Tetragonal SnFe2F6 from first principles

The starting structure is that of Li2GeF6 (P42/mnm), with Li replaced by Fe, and Ge replaced by Sn.

VASP relaxed the atoms and the lattice in PBE+U, with PBE PAW potentials (F, Fe_pv, Sn_d), a 520 eV cutoff, Gaussian smearing of 0.05 eV, U = 5.3 eV on Fe d and 5×5×2 k-points along the computed cell's own vectors. r2SCAN was run once at that geometry, with no U, from the same starting spins. The spins are collinear and spin–orbit coupling is left out, so no moment has an orbital part. An atom's moment is the part within a sphere round it, so the atoms' moments needn't add up to the cell's. In a test, such moments on V to Ni lay typically 0.2 to 0.4 μB from measured ordered moments. In a test, a search of spin orders like the one below ended with antiparallel spins for three in four known antiferromagnets, and with parallel ones for seven in eight ferromagnets.

Computing times, on virtual CPUs of a shared Intel Xeon server
Method | k-points | Work | Runs | Total CPU time
PBE+U (VASP) | 5×5×2 | 1 cell of 18 atoms, relaxed | 6 | 3 h
r2SCAN (VASP) | 5×5×2 | 1 cell of 18 atoms, fixed geometry | 1 | 72 min
A total includes any relaxation, mostly from another method's geometry, and further runs for band edges, spin states, other properties or references, whose cells and meshes can differ.

The PBE+U formation energy is against the pure elements, each relaxed by the same method but with no U on Fe. It includes the fitted corrections of Wang et al. (2021) that the Materials Project uses: −0.462 eV for each F and −2.256 eV for each Fe. In a test on known compounds, such values lay typically 0.05 eV per atom from measured enthalpies, and over 0.18 in one case of ten. It doesn't show whether the crystal is stable against other compounds.

The crystal is tetragonal (P42/mnm). Its 18-atom cell in POSCAR format:
SnFe2F6
1.0
5.0811 0 0
0 5.0811 0
0 0 10.3499
F Fe Sn
12 4 2
Direct
0.1758 0.8242 0.5
0.7143 0.7143 0.6822
0.3242 0.3242 0
0.6758 0.6758 0
0.8242 0.1758 0.5
0.2143 0.7857 0.8178
0.2857 0.2857 0.3178
0.7143 0.7143 0.3178
0.7857 0.2143 0.8178
0.7857 0.2143 0.1822
0.2143 0.7857 0.1822
0.2857 0.2857 0.6822
0 0 0.3327
0.5 0.5 0.8327
0.5 0.5 0.1673
0 0 0.6673
0 0 0
0.5 0.5 0.5

Spin moments in μB, in the same order of atoms:
PBE+U: 0.00 −0.01 0.00 0.00 0.00 0.01 0.01 0.01 0.01 −0.01 −0.01 −0.01 3.78 3.78 −3.78 −3.78 0.00 0.00
r2SCAN: 0.00 −0.02 0.00 0.00 0.00 0.02 0.02 0.02 0.02 −0.02 −0.02 −0.02 3.70 3.70 −3.70 −3.70 0.00 0.00

Property | Method and value
Net spin moment of the 18-atom cell | PBE+U gives 0.00 μB, r2SCAN gives 0.00 μB
Formation energy | PBE+U gives −2.552 eV/atom
Volume | PBE+U gives 14.84 Å³ per atom

In PBE+U the state given has antiparallel spins that cancel, and a gap at the computed k-points. Its spins started with sizes of 5 μB on Fe. The crystal was first relaxed from a start with parallel spins, and two other patterns of signs were then tried at that geometry. The lower lay 8 meV per atom of Fe below the first state, so it was relaxed in its turn and is the one given. The first had parallel spins, with a net moment of 16.00 μB for this cell. So small a difference leaves the true order open. The relaxation kept the symmetry of the atoms and their starting spins. Any distortions of under 0.02 Å were then averaged out.